Relaxed structures: RuTe2

Biaxial strain was applied to RuTe2 in the (001) plane. Positive strain is tensile. The atoms and the rest of the lattice relaxed, so that the only stress is the imposed one.

RuTe2 (Pa-3), +1% biaxial strain in the (001) plane, relaxed in PBE:
{"group": "Pbca", "cell": {"a": 6.441, "b": 6.529, "c": 6.529}, "sites": [["Ru", "4a", 0, 0, 0], ["Te", "8c", 0.1265, 0.6279, 0.8724]]}

RuTe2 (Pa-3), +2% biaxial strain in the (001) plane, relaxed in PBE:
{"group": "Pbca", "cell": {"a": 6.418, "b": 6.594, "c": 6.594}, "sites": [["Ru", "4a", 0, 0, 0], ["Te", "8c", 0.1257, 0.6283, 0.8724]]}

RuTe2 (Pa-3), +3% biaxial strain in the (001) plane, relaxed in PBE:
{"group": "Pbca", "cell": {"a": 6.397, "b": 6.659, "c": 6.659}, "sites": [["Ru", "4a", 0, 0, 0], ["Te", "8c", 0.1249, 0.6285, 0.8725]]}

RuTe2 (Pa-3), +3% biaxial strain in the (001) plane, other dimensions held, relaxed in PBE:
{"group": "Pbca", "cell": {"a": 6.465, "b": 6.659, "c": 6.659}, "sites": [["Ru", "4a", 0, 0, 0], ["Te", "8c", 0.1256, 0.628, 0.8728]]}
